Relaxed structures: AuAgF6

One point defect at a time was put into AuAgF6: F vacancy; Ag interstitial; Cu interstitial. The perfect cell has 24 atoms. Its lattice was held, and the atoms relaxed.

AuAgF6 (P312), relaxed in PBEsol:
{"group": "P312", "cell": {"a": 5.163, "c": 5.059}, "sites": [["Ag", "1a", 0, 0, 0], ["Au", "1d", "1/3", "2/3", 0.5], ["F", "6l", 0.0312, 0.3584, 0.2694]]}

AuAgF6 (P312), relaxed in r2SCAN+rVV10:
{"group": "P312", "cell": {"a": 5.036, "c": 5.174}, "sites": [["Ag", "1a", 0, 0, 0], ["Au", "1d", "1/3", "2/3", 0.5], ["F", "6l", 0.0237, 0.3562, 0.274]]}

A neutral F vacancy in AuAgF6 (P312), 24-atom cell, spin-polarized, relaxed in r2SCAN:
23
Lattice="2.567 -4.4462 -5.1429 -5.134 0 -5.1429 2.567 4.4462 -5.1429" pbc="T T T"
F 0.685 1.532 -11.868
F -1.694 -2.797 -11.784
F -1.608 2.911 -11.807
F -1.816 -0.07 -11.721
F 1.074 -1.335 -11.59
Ag -0.104 0.058 -10.253
F -1.184 -1.684 -9.117
F 4.109 -1.238 -8.912
F 1.643 -0.107 -8.827
F 1.587 2.848 -8.833
F -0.812 1.606 -8.741
Au -2.677 -1.588 -7.879
Au 2.563 -1.435 -7.735
Au 0.046 2.954 -7.621
F 1.028 -1.564 -6.534
F 0.94 4.302 -6.526
F 0.802 1.595 -6.448
F -1.664 0.026 -6.199
Ag -4.929 0.073 -5.161
Ag -0.042 -0.084 -5.099
F 1.706 -0.192 -3.901
F -3.284 -0.146 -3.657
F -0.744 1.634 -3.748

A neutral F vacancy in AuAgF6 (P312), 24-atom cell, spin-polarized, relaxed in PBEsol:
23
Lattice="2.5815 -4.4713 -5.0587 -5.163 0 -5.0587 2.5815 4.4713 -5.0587" pbc="T T T"
F 0.696 1.548 -11.671
F -1.623 2.901 -11.628
F -1.771 -2.872 -11.483
F -1.795 -0.106 -11.491
F 3.434 -0.109 -11.472
F 1.016 -1.368 -11.442
Ag -0.047 0.053 -10.104
F -1.111 -1.568 -8.89
F 4.135 -1.341 -8.77
F 1.694 -0.147 -8.709
F -0.78 1.605 -8.692
Au -2.656 -1.538 -7.718
Au 2.578 -1.485 -7.571
Au 0.005 2.992 -7.546
F 1.035 -1.543 -6.352
F 0.799 1.657 -6.351
F -1.552 -0.01 -6.16
Ag -5.088 -0.021 -5.095
Ag 0.033 -0.039 -5.002
F 1.757 -0.111 -3.785
F -1 -1.532 -3.664
F -3.402 -0.161 -3.69
F -0.755 1.592 -3.662

A neutral F vacancy in AuAgF6 (P312), 24-atom cell, spin-polarized, relaxed in r2SCAN+rVV10:
23
Lattice="2.5179 -4.3611 -5.1735 -5.0358 0 -5.1735 2.5179 4.3611 -5.1735" pbc="T T T"
F -1.588 -2.733 -11.92
F 0.724 1.514 -11.914
F -1.586 2.84 -11.888
F -1.775 -0.017 -11.809
F 1.048 -1.291 -11.605
Ag -0.132 0.087 -10.298
F -1.16 -1.731 -9.217
F 4.071 -1.148 -8.983
F 1.588 -0.048 -8.874
F 1.564 2.741 -8.878
F -0.864 1.56 -8.738
Au -2.624 -1.597 -7.949
Au 2.528 -1.379 -7.808
Au 0.05 2.884 -7.628
F 0.996 -1.554 -6.609
F 0.781 1.501 -6.464
F 0.977 4.218 -6.549
F -1.774 0.048 -6.177
Ag -4.745 0.128 -5.199
Ag -0.111 -0.126 -5.142
F 1.658 -0.244 -3.986
F -0.728 1.614 -3.798
F -3.189 -0.106 -3.623

A neutral Ag interstitial in AuAgF6 (P312), 24-atom cell, spin-polarized, relaxed in r2SCAN:
{"group": "R32", "cell": {"a": 8.892, "c": 15.429}, "sites": [["Ag", "3a", 0, 0, 0], ["Ag", "9d", 0, 0.3517, 0], ["Au", "9e", 0, 0.6709, 0.5], ["F", "18f", 0.0979, 0.5609, 0.5802], ["F", "18f", 0.101, 0.5607, 0.249], ["F", "18f", 0.1047, 0.8779, 0.2343]]}

A neutral Ag interstitial in AuAgF6 (P312), 24-atom cell, spin-polarized, relaxed in PBEsol:
{"group": "R32", "cell": {"a": 8.943, "c": 15.176}, "sites": [["Ag", "3a", 0, 0, 0], ["Ag", "9d", 0, 0.346, 0], ["Au", "9e", 0, 0.6734, 0.5], ["F", "18f", 0.1004, 0.5632, 0.5802], ["F", "18f", 0.1009, 0.5561, 0.2491], ["F", "18f", 0.1021, 0.5614, 0.9054]]}

A neutral Ag interstitial in AuAgF6 (P312), 24-atom cell, spin-polarized, relaxed in r2SCAN+rVV10:
{"group": "R32", "cell": {"a": 8.722, "c": 15.521}, "sites": [["Ag", "3a", 0, 0, 0], ["Ag", "9d", 0, 0.3607, 0], ["Au", "9e", 0, 0.6723, 0.5], ["F", "18f", 0.092, 0.5588, 0.5831], ["F", "18f", 0.0974, 0.873, 0.5854], ["F", "18f", 0.1092, 0.2211, 0.226]]}

A neutral Cu interstitial in AuAgF6 (P312), 24-atom cell, spin-polarized, relaxed in r2SCAN:
25
Lattice="2.567 -4.4462 -5.1429 -5.134 0 -5.1429 2.567 4.4462 -5.1429" pbc="T T T"
Ag -0.097 -0.014 -15.175
F 0.833 -0.895 -11.614
F -1.728 2.772 -11.294
F 1.076 1.849 -11.068
Ag -0.014 0.259 -10.301
F -0.657 -1.447 -9.337
F 1.982 -0.103 -8.97
F -0.865 1.496 -8.867
F 4.209 -1.47 -8.598
F -2.435 -3.095 -8.333
Cu -0.961 -2.226 -7.687
Au 2.478 -1.464 -7.675
Au 0.015 2.858 -7.739
F -2.253 -0.125 -7.112
F 0.6 -1.405 -6.881
F 3.167 -0.049 -6.556
F 0.869 4.207 -6.641
F 2.974 -2.827 -6.351
F 0.39 1.519 -6.414
Ag -0.786 -0.049 -5.29
F 1.59 -0.057 -4.425
F -2.868 -0.245 -3.982
F -0.772 1.565 -3.677
F -0.3 -1.668 -3.575
Au 1.254 -0.869 -2.727

A neutral Cu interstitial in AuAgF6 (P312), 24-atom cell, spin-polarized, relaxed in PBEsol:
25
Lattice="2.5815 -4.4713 -5.0587 -5.163 0 -5.0587 2.5815 4.4713 -5.0587" pbc="T T T"
Ag -0.062 -0.003 -14.937
F 0.855 -0.938 -11.451
F -1.774 2.792 -11.092
F 1.058 1.834 -10.888
Ag -0.009 0.22 -10.137
F -0.648 -1.489 -9.176
F 1.912 -0.09 -8.776
F -0.858 1.485 -8.716
F 4.221 -1.387 -8.522
F -2.441 -3.086 -8.247
Au 0.04 2.855 -7.618
Cu -0.984 -2.23 -7.545
Au 2.483 -1.47 -7.53
F -2.293 -0.119 -6.965
F 0.555 -1.445 -6.731
F 0.898 4.21 -6.524
F 3.205 -0.06 -6.408
F 0.424 1.517 -6.295
F 3.054 -2.856 -6.246
Ag -0.784 -0.005 -5.209
F 1.593 -0.023 -4.356
F -2.86 -0.277 -3.948
F -0.794 1.587 -3.623
F -0.296 -1.65 -3.549
Au 1.249 -0.861 -2.679

A neutral Cu interstitial in AuAgF6 (P312), 24-atom cell, spin-polarized, relaxed in r2SCAN+rVV10:
25
Lattice="2.5179 -4.3611 -5.1735 -5.0358 0 -5.1735 2.5179 4.3611 -5.1735" pbc="T T T"
F 0.798 -0.914 -11.667
F -1.726 2.755 -11.363
F 1.064 1.838 -11.11
Ag -0.023 0.234 -10.344
Ag 4.84 0.005 -10.076
F -0.659 -1.482 -9.391
F 2.068 -0.119 -9.125
F -0.866 1.441 -8.904
F -3.347 2.801 -8.597
F -2.435 -3.093 -8.308
Au -0.001 2.828 -7.804
Cu -0.946 -2.216 -7.719
Au 2.464 -1.44 -7.733
F -2.213 -0.035 -7.133
F 0.598 -1.312 -6.971
F 0.816 4.223 -6.738
F 3.115 0.003 -6.632
F 0.405 1.533 -6.444
F 2.856 -2.76 -6.323
Ag -0.756 -0.062 -5.331
F 1.611 -0.071 -4.457
F -2.85 -0.228 -4.045
F -0.727 1.488 -3.688
F -0.285 -1.677 -3.604
Au 1.235 -0.831 -2.74
